Relaxed structures from a DFT study of C on O's site in In2O3 (Ia-3)

They can include metastable forms and reference structures, such as a clean host or a free molecule. Learned potentials proposed many of the starting structures, and made any amorphous part.

A periodic cell (CIn64O95, charge +1, atomic moments summing to 0.7 μB), relaxed in r2SCAN:
160
Lattice="-10.1568 -10.1568 0 -10.1568 0 -10.1568 0 -10.1568 -10.1568" pbc="T T T"
O -11.558 -11.514 -19.362
O -14.259 -13.826 -18.974
O -16.561 -16.22 -18.918
In -13.023 -15.248 -17.775
In -12.366 -10.191 -17.84
In -10.159 -7.627 -17.512
In -15.225 -12.706 -17.432
O -16.559 -14.273 -16.681
O -13.892 -11.144 -16.679
O -8.844 -9.174 -16.702
O -16.235 -18.865 -16.56
O -14.25 -16.67 -16.592
O -11.123 -11.565 -16.565
O -11.685 -8.809 -16.388
O -18.864 -16.524 -16.34
O -13.795 -13.91 -16.211
In -12.69 -17.446 -15.245
In -15.219 -15.24 -15.247
In -17.751 -13.049 -15.249
In -12.693 -12.367 -15.242
In -15.226 -10.176 -15.247
In -5.11 -10.15 -15.247
In -10.264 -10.076 -15.222
In -7.673 -7.89 -15.241
O -13.843 -18.986 -14.283
O -16.625 -16.566 -14.281
O -11.569 -13.915 -14.284
O -8.743 -11.408 -14.251
O -13.796 -8.836 -14.275
O -10.694 -7.078 -14.288
C -9.738 -8.132 -14.227
O -11.111 -16.675 -13.919
O -16.205 -13.818 -13.902
O -14.273 -11.591 -13.901
O -13.88 -16.221 -13.823
O -18.975 -14.317 -13.836
O -8.795 -14.234 -13.82
O -11.531 -11.177 -13.785
O -6.521 -9.18 -13.808
In -15.245 -17.778 -13.054
In -10.163 -12.696 -13.049
In -17.418 -15.251 -12.708
In -12.347 -15.245 -12.717
In -7.893 -10.259 -12.655
In -13.036 -10.181 -12.689
In -2.883 -10.175 -12.721
In -12.407 -5 -12.656
In -10.145 -17.789 -12.383
In -15.236 -12.703 -12.36
In -5.072 -12.704 -12.357
In -10.091 -7.658 -12.119
O -11.494 -19.362 -11.635
O -8.798 -16.216 -11.627
O -13.892 -14.274 -11.596
O -6.38 -11.166 -11.558
O -16.567 -11.132 -11.586
O -11.125 -13.816 -11.513
O -19.33 -11.605 -11.516
O -9.17 -11.613 -11.485
O -11.482 -9.216 -11.534
O -14.244 -8.747 -11.503
O -4.119 -8.747 -11.526
O -6.048 -6.511 -11.502
O -8.804 -6.035 -11.533
O -11.131 -3.651 -11.496
O -11.574 -16.588 -11.161
O -11.585 -6.414 -11.243
O -16.665 -13.906 -11.135
O -6.498 -13.912 -11.131
O -13.811 -11.507 -11.122
O -3.638 -11.507 -11.135
O -8.65 -8.888 -11.141
In -7.605 -17.447 -10.193
In -15.227 -15.233 -10.167
In -10.152 -15.25 -10.196
In -12.695 -13.054 -10.17
In -17.762 -12.353 -10.157
In -15.235 -10.168 -10.154
In -5.06 -10.166 -10.158
In -2.536 -7.967 -10.2
In -15.237 -5.092 -10.153
In -7.595 -12.382 -10.136
In -10.15 -10.211 -10.129
In -12.705 -7.981 -10.149
In -7.576 -7.269 -10.134
In -10.143 -5.047 -10.137
In -12.701 -2.874 -10.134
O -8.742 -13.902 -9.214
O -11.59 -11.514 -9.178
O -16.649 -8.816 -9.197
O -6.5 -8.828 -9.194
O -13.78 -6.425 -9.208
O -3.647 -6.426 -9.208
O -8.719 -3.731 -9.173
O -9.181 -16.666 -8.883
O -0.963 -8.743 -8.899
O -11.49 -14.283 -8.751
O -14.266 -13.809 -8.821
O -16.208 -11.576 -8.81
O -6.033 -11.59 -8.817
O -3.738 -9.189 -8.767
O -11.11 -8.736 -8.829
O -9.188 -6.516 -8.83
O -8.812 -0.967 -8.754
O -8.806 -11.146 -8.725
O -13.894 -9.195 -8.725
O -6.406 -6.042 -8.727
O -11.486 -4.109 -8.731
In -10.165 -12.71 -7.971
In -15.236 -7.626 -7.957
In -5.071 -7.628 -7.981
In -10.138 -2.52 -7.943
In -7.933 -15.217 -7.682
In -12.359 -10.167 -7.61
In -7.264 -10.166 -7.617
In -17.45 -10.139 -7.621
In -7.948 -5.075 -7.611
In -2.881 -5.075 -7.644
In -10.144 -7.631 -7.271
In -5.082 -2.534 -7.28
O -13.904 -11.131 -6.5
O -8.807 -9.2 -6.509
O -11.479 -6.064 -6.515
O -1.348 -6.04 -6.504
O -6.413 -4.096 -6.498
O -9.156 -13.776 -6.447
O -11.136 -11.611 -6.417
O -6.029 -8.739 -6.43
O -4.131 -6.486 -6.449
O -9.175 -3.646 -6.413
O -6.498 -11.502 -6.055
O -3.641 -3.743 -6.052
O -6.517 -1.332 -6.052
O -11.574 -8.838 -6.046
O -8.71 -6.424 -6.05
In -10.102 -15.23 -5.183
In -2.586 -7.344 -5.203
In -12.699 -12.378 -5.083
In -10.146 -10.187 -5.088
In -7.596 -7.97 -5.086
In -10.144 -5.084 -5.086
In -5.058 -5.071 -5.091
In -7.62 -2.853 -5.076
O -8.723 -11.526 -4.117
O -6.436 -6.428 -4.121
O -1.403 -3.87 -4.114
O -9.175 -8.755 -3.762
O -4.122 -1.432 -3.751
O -11.498 -11.202 -3.665
O -6.404 -9.194 -3.664
O -3.58 -6.09 -3.695
O -6.025 -3.66 -3.746
In -10.126 -12.731 -2.892
In -5.045 -7.639 -2.893
In -7.945 -10.173 -2.558
In -7.256 -5.084 -2.558
O -6.014 -6.511 -1.368
O -3.759 -4.101 -1.409
O -8.718 -8.829 -1.003
In -10.145 -10.166 -0.04

A periodic cell (CIn64O95, charge +2, atomic moments summing to 1.4 μB), relaxed in r2SCAN:
160
Lattice="-10.1568 -10.1568 0 -10.1568 0 -10.1568 0 -10.1568 -10.1568" pbc="T T T"
O -11.564 -11.502 -19.364
O -14.265 -13.819 -18.972
O -16.567 -16.218 -18.915
In -13.031 -15.24 -17.772
In -12.371 -10.183 -17.834
In -10.162 -7.612 -17.502
In -15.23 -12.699 -17.431
O -16.566 -14.269 -16.674
O -13.894 -11.128 -16.673
O -8.821 -9.17 -16.653
O -16.207 -18.884 -16.591
O -14.265 -16.664 -16.59
O -11.136 -11.588 -16.595
O -18.878 -16.531 -16.306
O -11.626 -8.829 -16.311
O -13.802 -13.899 -16.21
In -10.212 -10.156 -15.304
In -7.592 -7.886 -15.328
In -12.702 -17.438 -15.243
In -15.222 -15.228 -15.245
In -10.155 -15.223 -15.241
In -17.752 -13.038 -15.242
In -12.703 -12.356 -15.245
In -15.241 -10.172 -15.242
In -5.108 -10.159 -15.243
O -13.866 -18.978 -14.278
O -16.651 -16.566 -14.284
O -11.577 -13.883 -14.272
O -8.75 -11.374 -14.258
O -13.808 -8.828 -14.279
C -9.777 -8.031 -14.171
O -10.676 -7.045 -14.246
O -11.123 -16.656 -13.916
O -16.21 -13.815 -13.898
O -14.261 -11.585 -13.897
O -13.894 -16.211 -13.821
O -18.988 -14.311 -13.843
O -8.802 -14.209 -13.818
O -11.495 -11.104 -13.824
O -6.577 -9.148 -13.837
In -15.252 -17.766 -13.048
In -10.174 -12.681 -13.042
In -17.431 -15.236 -12.706
In -12.355 -15.235 -12.712
In -13.041 -10.173 -12.695
In -2.889 -10.165 -12.714
In -12.418 -4.992 -12.652
In -7.888 -10.255 -12.638
In -10.154 -17.777 -12.382
In -15.238 -12.698 -12.357
In -5.075 -12.699 -12.355
In -10.121 -7.664 -12.014
O -11.505 -19.348 -11.62
O -8.804 -16.206 -11.62
O -13.898 -14.267 -11.592
O -6.378 -11.156 -11.558
O -16.571 -11.127 -11.589
O -11.131 -13.802 -11.507
O -19.338 -11.595 -11.509
O -9.171 -11.606 -11.488
O -11.492 -9.23 -11.524
O -14.246 -8.741 -11.508
O -4.131 -8.739 -11.521
O -6.061 -6.5 -11.507
O -8.817 -6.037 -11.542
O -11.136 -3.648 -11.496
O -11.579 -16.577 -11.155
O -11.615 -6.405 -11.231
O -16.673 -13.9 -11.137
O -6.503 -13.903 -11.13
O -13.807 -11.5 -11.13
O -3.642 -11.5 -11.132
O -8.647 -8.888 -11.138
In -7.609 -17.441 -10.194
In -15.234 -15.226 -10.168
In -10.156 -15.241 -10.192
In -5.088 -15.239 -10.151
In -12.701 -13.05 -10.165
In -17.768 -12.346 -10.163
In -15.237 -10.165 -10.162
In -2.543 -7.954 -10.194
In -7.595 -12.379 -10.13
In -10.156 -10.221 -10.115
In -5.059 -10.162 -10.149
In -12.724 -7.981 -10.139
In -7.574 -7.26 -10.129
In -10.148 -5.035 -10.136
In -12.708 -2.867 -10.134
O -8.745 -13.898 -9.212
O -11.599 -11.511 -9.171
O -16.653 -8.814 -9.2
O -6.505 -8.823 -9.195
O -13.788 -6.417 -9.207
O -3.656 -6.419 -9.205
O -8.719 -3.729 -9.178
O -9.181 -16.659 -8.863
O -0.971 -8.734 -8.864
O -14.27 -13.805 -8.822
O -16.207 -11.579 -8.818
O -6.038 -11.581 -8.813
O -3.737 -9.177 -8.756
O -11.113 -8.728 -8.835
O -9.197 -6.512 -8.839
O -11.492 -14.284 -8.74
O -8.807 -11.145 -8.724
O -13.897 -9.198 -8.727
O -6.415 -6.033 -8.728
O -11.495 -4.105 -8.736
O -8.819 -0.955 -8.743
In -10.17 -12.702 -7.973
In -15.227 -7.617 -7.975
In -5.087 -7.622 -7.986
In -10.143 -2.531 -7.965
In -7.931 -15.21 -7.681
In -17.436 -10.152 -7.638
In -12.365 -10.164 -7.603
In -7.271 -10.157 -7.613
In -7.952 -5.068 -7.608
In -2.89 -5.069 -7.645
In -10.153 -7.621 -7.269
In -5.083 -2.535 -7.282
O -9.15 -13.768 -6.458
O -13.909 -11.133 -6.498
O -8.816 -9.189 -6.509
O -4.145 -6.48 -6.457
O -11.489 -6.053 -6.511
O -1.361 -6.053 -6.48
O -6.415 -4.091 -6.498
O -11.139 -11.608 -6.412
O -6.036 -8.731 -6.427
O -9.18 -3.632 -6.413
O -6.501 -11.498 -6.053
O -8.719 -6.41 -6.051
O -6.524 -1.327 -6.05
O -11.587 -8.832 -6.047
O -3.642 -3.742 -6.049
In -10.119 -15.175 -5.207
In -2.63 -7.349 -5.226
In -12.706 -12.371 -5.08
In -10.152 -10.178 -5.086
In -7.605 -7.959 -5.086
In -5.064 -5.062 -5.087
In -7.619 -2.854 -5.078
O -8.73 -11.518 -4.114
O -6.442 -6.417 -4.119
O -1.41 -3.863 -4.112
O -9.185 -8.743 -3.76
O -11.508 -11.191 -3.662
O -6.413 -9.185 -3.662
O -3.571 -6.094 -3.703
O -6.032 -3.651 -3.746
O -4.129 -1.424 -3.747
In -10.133 -12.719 -2.887
In -5.057 -7.632 -2.889
In -7.954 -10.162 -2.554
In -7.264 -5.073 -2.556
O -6.02 -6.502 -1.366
O -3.768 -4.094 -1.408
O -8.73 -8.82 -0.997
In -10.154 -10.154 -0.035

A periodic cell (CIn64O95, charge -1, atomic moments summing to 0.6 μB), relaxed in r2SCAN:
160
Lattice="-10.1568 -10.1568 0 -10.1568 0 -10.1568 0 -10.1568 -10.1568" pbc="T T T"
O -11.578 -11.503 -19.34
O -14.261 -13.814 -18.973
O -16.57 -16.206 -18.892
In -13.033 -15.239 -17.774
In -12.347 -10.155 -17.778
In -10.154 -7.618 -17.458
In -15.228 -12.696 -17.43
O -8.846 -9.188 -16.806
O -16.565 -14.262 -16.668
O -13.887 -11.134 -16.661
O -16.215 -18.883 -16.56
O -14.256 -16.661 -16.579
O -11.11 -11.567 -16.561
O -18.879 -16.535 -16.262
O -11.629 -8.8 -16.258
O -13.8 -13.897 -16.206
In -12.689 -17.435 -15.234
In -20.305 -15.243 -15.249
In -15.223 -15.233 -15.235
In -17.766 -13.044 -15.237
In -12.687 -12.358 -15.229
In -15.222 -10.159 -15.232
In -5.087 -10.162 -15.228
In -10.158 -10.126 -15.217
In -7.64 -7.942 -15.231
O -13.792 -18.979 -14.272
O -16.613 -16.567 -14.28
O -11.574 -13.916 -14.274
O -13.802 -8.819 -14.258
O -8.701 -11.545 -14.238
O -11.115 -16.674 -13.896
O -16.203 -13.813 -13.895
O -14.275 -11.585 -13.893
C -9.231 -8.632 -13.946
O -11.173 -6.446 -13.915
O -13.876 -16.209 -13.811
O -18.966 -14.274 -13.813
O -8.811 -14.295 -13.809
O -11.525 -11.184 -13.792
O -6.351 -9.233 -13.753
In -15.227 -17.781 -13.044
In -10.145 -12.704 -13.04
In -17.431 -15.263 -12.704
In -12.344 -15.241 -12.7
In -13.025 -10.165 -12.688
In -7.959 -10.153 -12.681
In -2.88 -10.161 -12.699
In -12.355 -5.071 -12.704
In -10.151 -17.783 -12.354
In -15.235 -12.703 -12.355
In -5.081 -12.697 -12.348
In -10.156 -7.612 -12.337
O -11.489 -19.354 -11.592
O -8.812 -16.213 -11.59
O -13.89 -14.273 -11.583
O -16.575 -11.133 -11.583
O -6.422 -11.141 -11.567
O -11.125 -13.819 -11.501
O -19.341 -11.59 -11.508
O -9.192 -11.599 -11.479
O -11.525 -9.211 -11.518
O -14.273 -8.738 -11.495
O -4.099 -8.735 -11.497
O -6.039 -6.515 -11.495
O -8.801 -6.025 -11.532
O -11.126 -3.654 -11.496
O -11.58 -16.583 -11.132
O -16.656 -13.905 -11.131
O -6.502 -13.903 -11.121
O -13.817 -11.509 -11.121
O -3.651 -11.5 -11.124
O -11.576 -6.425 -11.126
O -8.697 -8.857 -11.037
In -7.615 -17.435 -10.158
In -10.155 -15.238 -10.166
In -12.694 -13.044 -10.16
In -17.771 -12.367 -10.164
In -7.618 -12.355 -10.152
In -15.233 -10.161 -10.158
In -5.079 -10.156 -10.159
In -2.536 -7.968 -10.163
In -15.23 -5.084 -10.157
In -5.076 -5.086 -10.16
In -12.691 -2.883 -10.155
In -10.15 -0.008 -10.159
In -10.155 -10.167 -10.14
In -12.696 -7.97 -10.148
In -7.613 -7.278 -10.142
In -10.154 -5.077 -10.147
O -8.735 -13.895 -9.193
O -11.588 -11.506 -9.175
O -16.648 -8.815 -9.195
O -6.482 -8.815 -9.17
O -13.807 -6.424 -9.186
O -3.648 -6.423 -9.191
O -8.727 -3.741 -9.178
O -9.187 -16.656 -8.847
O -14.267 -13.814 -8.817
O -16.199 -11.586 -8.82
O -6.041 -11.587 -8.814
O -11.128 -8.736 -8.793
O -0.973 -8.735 -8.848
O -9.188 -6.503 -8.798
O -8.807 -0.995 -8.761
O -11.496 -14.268 -8.739
O -8.812 -11.139 -8.711
O -13.899 -9.192 -8.721
O -3.736 -9.194 -8.736
O -6.412 -6.048 -8.726
O -11.493 -4.107 -8.724
In -10.159 -12.701 -7.957
In -15.239 -7.622 -7.95
In -5.065 -7.622 -7.956
In -10.147 -2.532 -7.95
In -7.957 -15.225 -7.633
In -17.436 -10.155 -7.631
In -12.354 -10.156 -7.609
In -7.265 -10.16 -7.616
In -7.959 -5.082 -7.614
In -2.88 -5.079 -7.621
In -10.15 -7.625 -7.267
In -5.078 -2.54 -7.275
O -13.895 -11.126 -6.499
O -8.806 -9.194 -6.498
O -11.492 -6.053 -6.504
O -1.336 -6.041 -6.527
O -6.416 -4.115 -6.501
O -9.181 -13.79 -6.419
O -11.126 -11.581 -6.417
O -6.037 -8.735 -6.412
O -4.109 -6.498 -6.421
O -9.185 -3.661 -6.417
O -6.502 -1.347 -6.058
O -6.496 -11.498 -6.044
O -11.574 -8.821 -6.038
O -8.724 -6.428 -6.043
O -3.653 -3.737 -6.05
In -12.694 -12.351 -5.078
In -10.151 -10.163 -5.077
In -7.61 -7.969 -5.075
In -2.532 -7.272 -5.084
In -10.149 -5.09 -5.077
In -5.075 -5.082 -5.077
In -7.609 -2.892 -5.073
O -8.725 -11.503 -4.113
O -6.5 -6.428 -4.11
O -1.417 -3.721 -4.116
O -11.491 -11.125 -3.653
O -6.415 -9.194 -3.651
O -9.181 -8.739 -3.738
O -6.038 -3.663 -3.732
O -4.102 -1.436 -3.734
O -3.753 -6.046 -3.649
In -10.153 -12.703 -2.888
In -5.072 -7.624 -2.882
In -7.955 -10.166 -2.542
In -7.268 -5.088 -2.539
O -3.734 -4.11 -1.421
O -6.043 -6.508 -1.341
O -8.723 -8.823 -0.973

A periodic cell (CIn64O95), relaxed in r2SCAN:
160
Lattice="-10.1568 -10.1568 0 -10.1568 0 -10.1568 0 -10.1568 -10.1568" pbc="T T T"
O -11.563 -11.518 -19.36
O -14.252 -13.823 -18.977
O -16.552 -16.215 -18.925
In -13.023 -15.246 -17.771
In -12.36 -10.188 -17.841
In -10.161 -7.614 -17.533
In -15.219 -12.705 -17.431
O -8.874 -9.183 -16.779
O -16.554 -14.265 -16.687
O -13.891 -11.144 -16.681
O -14.252 -16.667 -16.588
O -11.11 -11.546 -16.556
O -16.264 -18.853 -16.544
O -18.851 -16.508 -16.396
O -11.703 -8.794 -16.414
O -13.792 -13.906 -16.206
In -12.697 -17.441 -15.234
In -15.226 -15.24 -15.246
In -17.754 -13.053 -15.249
In -12.683 -12.353 -15.247
In -15.215 -10.169 -15.239
In -5.138 -10.137 -15.236
In -10.261 -9.998 -15.202
In -7.757 -7.885 -15.218
O -13.853 -18.982 -14.284
O -16.632 -16.564 -14.284
O -11.569 -13.904 -14.281
O -13.783 -8.827 -14.272
O -10.749 -6.944 -14.336
O -8.742 -11.383 -14.23
C -9.726 -8.098 -14.16
O -11.114 -16.666 -13.915
O -16.21 -13.819 -13.903
O -14.271 -11.589 -13.9
O -13.886 -16.218 -13.817
O -18.975 -14.316 -13.836
O -8.796 -14.216 -13.811
O -11.533 -11.165 -13.786
O -6.523 -9.18 -13.782
In -15.26 -17.782 -13.057
In -10.163 -12.671 -13.046
In -17.438 -15.267 -12.705
In -12.353 -15.234 -12.716
In -13.032 -10.172 -12.678
In -2.89 -10.172 -12.723
In -12.364 -5.051 -12.66
In -7.918 -10.221 -12.616
In -10.148 -17.787 -12.384
In -15.242 -12.704 -12.365
In -5.066 -12.707 -12.349
In -10.079 -7.723 -12.134
O -11.496 -19.36 -11.648
O -8.801 -16.213 -11.646
O -13.897 -14.27 -11.594
O -6.384 -11.167 -11.552
O -16.574 -11.136 -11.585
O -11.13 -13.806 -11.519
O -19.34 -11.61 -11.524
O -9.177 -11.616 -11.462
O -11.518 -9.267 -11.452
O -14.258 -8.74 -11.499
O -4.12 -8.75 -11.525
O -6.044 -6.518 -11.495
O -8.789 -6.04 -11.491
O -11.121 -3.67 -11.493
O -11.58 -16.582 -11.167
O -11.564 -6.451 -11.228
O -16.669 -13.907 -11.138
O -6.491 -13.914 -11.125
O -13.824 -11.508 -11.121
O -3.634 -11.51 -11.132
O -8.637 -8.916 -11.026
In -7.605 -17.444 -10.201
In -15.236 -15.235 -10.17
In -10.154 -15.241 -10.208
In -12.7 -13.042 -10.171
In -17.77 -12.363 -10.16
In -15.238 -10.164 -10.154
In -5.061 -10.166 -10.154
In -2.539 -7.964 -10.203
In -15.22 -5.097 -10.16
In -7.596 -12.381 -10.131
In -10.152 -10.214 -10.083
In -12.701 -7.989 -10.133
In -7.579 -7.27 -10.11
In -10.137 -5.069 -10.129
In -12.69 -2.886 -10.143
O -8.744 -13.901 -9.217
O -16.651 -8.812 -9.203
O -6.479 -8.824 -9.166
O -13.778 -6.428 -9.197
O -3.654 -6.425 -9.216
O -8.719 -3.739 -9.16
O -11.605 -11.513 -9.149
O -9.182 -16.663 -8.92
O -0.966 -8.74 -8.922
O -11.498 -14.27 -8.773
O -14.278 -13.805 -8.823
O -16.213 -11.572 -8.811
O -6.034 -11.592 -8.813
O -3.734 -9.191 -8.767
O -11.121 -8.735 -8.778
O -9.185 -6.513 -8.79
O -8.814 -0.979 -8.777
O -8.804 -11.164 -8.692
O -13.907 -9.193 -8.71
O -6.403 -6.04 -8.712
O -11.482 -4.113 -8.726
In -10.178 -12.717 -7.958
In -5.057 -7.627 -7.966
In -15.252 -7.627 -7.941
In -10.136 -2.513 -7.937
In -7.926 -15.207 -7.699
In -2.89 -5.069 -7.658
In -12.374 -10.162 -7.586
In -7.258 -10.167 -7.606
In -17.464 -10.13 -7.63
In -7.946 -5.07 -7.595
In -5.089 -2.527 -7.276
In -10.146 -7.626 -7.245
O -1.344 -6.02 -6.585
O -13.918 -11.125 -6.481
O -8.803 -9.197 -6.499
O -11.484 -6.058 -6.501
O -6.417 -4.087 -6.485
O -9.16 -13.769 -6.44
O -11.145 -11.607 -6.402
O -6.024 -8.736 -6.415
O -4.122 -6.483 -6.439
O -9.18 -3.639 -6.401
O -3.645 -3.736 -6.057
O -6.529 -1.325 -6.055
O -6.491 -11.5 -6.044
O -11.579 -8.837 -6.017
O -8.709 -6.416 -6.024
In -10.104 -15.259 -5.185
In -2.539 -7.314 -5.186
In -12.704 -12.384 -5.069
In -10.149 -10.188 -5.079
In -7.593 -7.968 -5.077
In -10.145 -5.073 -5.074
In -5.054 -5.069 -5.088
In -7.63 -2.832 -5.062
O -8.725 -11.526 -4.118
O -6.438 -6.422 -4.122
O -1.407 -3.869 -4.115
O -9.175 -8.755 -3.759
O -11.504 -11.204 -3.656
O -6.402 -9.19 -3.655
O -3.594 -6.081 -3.691
O -6.026 -3.655 -3.742
O -4.131 -1.425 -3.745
In -10.134 -12.745 -2.899
In -5.037 -7.629 -2.898
In -7.947 -10.176 -2.557
In -7.254 -5.077 -2.56
O -6.016 -6.507 -1.371
O -3.739 -4.115 -1.42
O -8.719 -8.83 -1.007
In -10.15 -10.169 -0.046

A periodic cell (CIn64O95, charge +4), relaxed in r2SCAN:
160
Lattice="-10.1568 -10.1568 0 -10.1568 0 -10.1568 0 -10.1568 -10.1568" pbc="T T T"
O -11.57 -11.496 -19.345
O -14.268 -13.818 -18.955
O -16.538 -16.219 -18.903
In -13.025 -15.236 -17.76
In -12.401 -10.197 -17.818
In -10.262 -7.656 -17.485
In -15.217 -12.68 -17.424
O -16.112 -18.945 -16.63
O -14.271 -16.659 -16.577
O -16.573 -14.268 -16.65
O -11.164 -11.606 -16.609
O -13.902 -11.115 -16.644
O -8.784 -9.041 -16.538
O -13.807 -13.886 -16.204
O -11.576 -8.826 -16.2
In -17.511 -18.133 -15.339
In -10.195 -10.253 -15.349
In -12.694 -17.437 -15.23
In -15.191 -15.208 -15.227
In -10.156 -15.22 -15.222
In -17.764 -13.027 -15.21
In -12.722 -12.357 -15.218
O -9.201 -6.782 -15.143
O -13.871 -18.968 -14.262
O -16.656 -16.552 -14.338
O -8.743 -11.344 -14.264
O -13.826 -8.829 -14.271
O -11.579 -13.867 -14.25
C -9.947 -7.236 -14.202
O -11.055 -6.573 -14.032
O -11.123 -16.642 -13.877
O -19.059 -14.276 -13.87
O -16.228 -13.823 -13.895
O -14.269 -11.585 -13.889
O -13.887 -16.203 -13.806
O -8.81 -14.196 -13.782
O -11.476 -11.072 -13.83
O -6.546 -9.16 -13.806
In -15.216 -17.742 -13.021
In -10.185 -12.68 -13.015
In -17.478 -15.211 -12.72
In -12.352 -15.227 -12.686
In -13.052 -10.165 -12.697
In -2.884 -10.149 -12.682
In -7.864 -10.282 -12.625
In -12.426 -5.026 -12.62
In -15.251 -12.693 -12.351
In -10.153 -17.767 -12.344
In -5.06 -12.706 -12.333
In -10.132 -7.683 -12.028
O -11.509 -19.328 -11.583
O -13.908 -14.262 -11.592
O -16.578 -11.118 -11.576
O -11.475 -9.239 -11.55
O -8.806 -16.199 -11.494
O -11.137 -13.798 -11.476
O -19.34 -11.572 -11.472
O -9.161 -11.604 -11.489
O -6.355 -11.156 -11.549
O -14.241 -8.73 -11.502
O -4.136 -8.732 -11.496
O -6.083 -6.478 -11.545
O -8.824 -6.042 -11.548
O -11.138 -3.657 -11.481
O -8.641 -8.883 -11.19
O -11.604 -6.417 -11.178
O -11.57 -16.57 -11.101
O -16.696 -13.891 -11.147
O -6.498 -13.904 -11.099
O -13.807 -11.494 -11.134
O -3.635 -11.491 -11.112
In -15.255 -15.214 -10.18
In -12.715 -13.038 -10.163
In -15.228 -10.167 -10.163
In -2.567 -7.947 -10.18
In -15.215 -5.086 -10.155
In -7.591 -17.449 -10.149
In -10.184 -15.237 -10.139
In -7.575 -12.35 -10.138
In -17.771 -12.341 -10.147
In -10.149 -10.218 -10.122
In -5.054 -10.16 -10.127
In -12.706 -7.985 -10.138
In -7.579 -7.252 -10.143
In -10.151 -5.045 -10.125
In -12.706 -2.866 -10.119
O -8.764 -13.861 -9.254
O -11.596 -11.507 -9.173
O -16.637 -8.81 -9.173
O -6.522 -8.821 -9.2
O -13.77 -6.414 -9.198
O -3.678 -6.413 -9.207
O -8.725 -3.716 -9.169
O -14.279 -13.796 -8.832
O -16.208 -11.581 -8.813
O -6.042 -11.572 -8.795
O -11.093 -8.735 -8.838
O -1.002 -8.742 -8.835
O -9.184 -6.502 -8.82
O -11.495 -14.28 -8.705
O -8.803 -11.142 -8.723
O -13.875 -9.209 -8.737
O -3.747 -9.163 -8.724
O -6.422 -6.023 -8.744
O -11.496 -4.107 -8.724
O -8.835 -0.922 -8.683
O -9.109 -16.612 -8.577
In -10.178 -12.682 -7.989
In -15.167 -7.621 -7.993
In -5.118 -7.611 -7.982
In -10.147 -2.547 -7.966
In -7.826 -15.055 -7.804
In -2.928 -5.062 -7.659
In -17.416 -10.165 -7.636
In -12.344 -10.164 -7.604
In -7.28 -10.143 -7.599
In -7.957 -5.068 -7.599
In -10.153 -7.615 -7.264
In -5.086 -2.544 -7.282
O -9.127 -13.877 -6.505
O -13.898 -11.137 -6.511
O -8.821 -9.179 -6.49
O -4.162 -6.464 -6.46
O -11.494 -6.053 -6.487
O -1.349 -6.064 -6.496
O -6.416 -4.088 -6.49
O -11.106 -11.637 -6.392
O -6.047 -8.724 -6.415
O -9.185 -3.622 -6.392
O -6.513 -11.509 -6.047
O -11.593 -8.835 -6.045
O -8.728 -6.399 -6.033
O -3.633 -3.742 -6.046
O -6.529 -1.316 -6.029
In -10.36 -14.927 -5.231
In -2.709 -7.336 -5.21
In -12.732 -12.319 -5.071
In -10.151 -10.152 -5.065
In -5.113 -10.168 -5.066
In -7.614 -7.94 -5.065
In -5.08 -5.043 -5.061
In -7.617 -2.866 -5.067
In -5.057 -0.043 -5.071
O -8.742 -11.507 -4.093
O -6.471 -6.396 -4.089
O -1.527 -3.735 -4.035
O -11.51 -11.131 -3.652
O -9.183 -8.726 -3.722
O -3.634 -6.07 -3.686
O -6.048 -3.632 -3.719
O -4.123 -1.415 -3.716
O -6.421 -9.174 -3.644
In -5.078 -7.617 -2.871
In -10.166 -12.665 -2.839
In -7.958 -10.142 -2.527
In -7.282 -5.065 -2.513
O -3.763 -4.09 -1.391
O -6.034 -6.502 -1.336
O -8.741 -8.803 -0.94
In -10.168 -10.156 -0.013

A periodic cell (CIn32O47, charge +4), relaxed in r2SCAN:
80
Lattice="0 0 -10.1568 0 10.1568 0 10.1568 0 0" pbc="T T T"
In 5.119 10.154 -10.15
In 7.579 2.206 -10.136
In 0.007 5.131 -10.146
In 5.052 5.111 -10.125
In 7.589 7.279 -10.121
In 2.593 7.948 -10.101
In 0.029 10.12 -10.121
O 3.651 1.343 -9.222
O 6.515 3.757 -9.194
O 1.434 6.429 -9.185
O 8.763 8.784 -9.22
O 0.98 3.657 -8.874
O 6.049 6.517 -8.789
O 4.147 8.75 -8.795
O 6.421 0.982 -8.73
O 9.156 1.382 -8.652
O 3.731 4.114 -8.737
O 8.831 6.033 -8.7
O 1.359 9.219 -8.697
In 5.072 2.559 -8.024
In 0.019 7.616 -8.007
In 2.243 5.138 -7.656
In 7.88 10.008 -7.739
In 2.934 0.006 -7.635
In 7.267 5.106 -7.627
In 0.081 2.593 -7.331
In 5.093 7.635 -7.259
O 4.19 1.413 -6.462
O 5.94 3.744 -6.473
O 3.757 6.067 -6.5
O 9.162 8.756 -6.466
O 6.44 9.206 -6.464
O 1.377 1.003 -6.421
O 8.784 4.029 -6.423
O 1 6.59 -6.431
O 1.422 3.78 -6.068
O 6.544 6.438 -6.025
O 3.639 8.834 -6.03
O 8.942 1.492 -5.502
In 2.729 2.325 -5.255
In 7.334 2.955 -5.168
In 0.018 5.187 -5.2
In 0.231 9.811 -5.177
In 5.094 5.166 -5.054
In 2.604 7.244 -5.068
In 5.045 10.13 -5.05
In 7.618 7.951 -5.036
C 9.719 1.747 -4.481
O 6.44 1.354 -4.128
O 3.719 3.773 -4.114
O 8.745 6.285 -4.08
O 1.545 8.782 -3.99
O 9.463 2.883 -3.89
O 3.535 1.041 -3.696
O 1.329 6.008 -3.685
O 4.126 6.524 -3.708
O 6.063 8.755 -3.715
O 8.889 9.111 -3.664
O 6.499 4.127 -3.632
In 5.057 2.54 -2.844
In 0.038 7.562 -2.807
In 2.898 5.102 -2.529
In 7.316 10.143 -2.534
In 7.859 5.192 -2.448
In 2.314 10.04 -2.438
In 5.097 7.633 -2.167
In 10.152 2.561 -1.88
O 6.072 1.418 -1.364
O 1.331 4.126 -1.425
O 6.369 6.085 -1.37
O 3.812 9.17 -1.374
O 8.839 0.966 -1.335
O 4.114 3.678 -1.346
O 9.163 6.515 -1.307
O 1.011 8.71 -1.292
O 1.469 1.318 -1.077
O 8.679 3.783 -1.028
O 3.641 6.424 -0.963
O 6.551 8.834 -0.961
In 2.591 2.901 -0.02
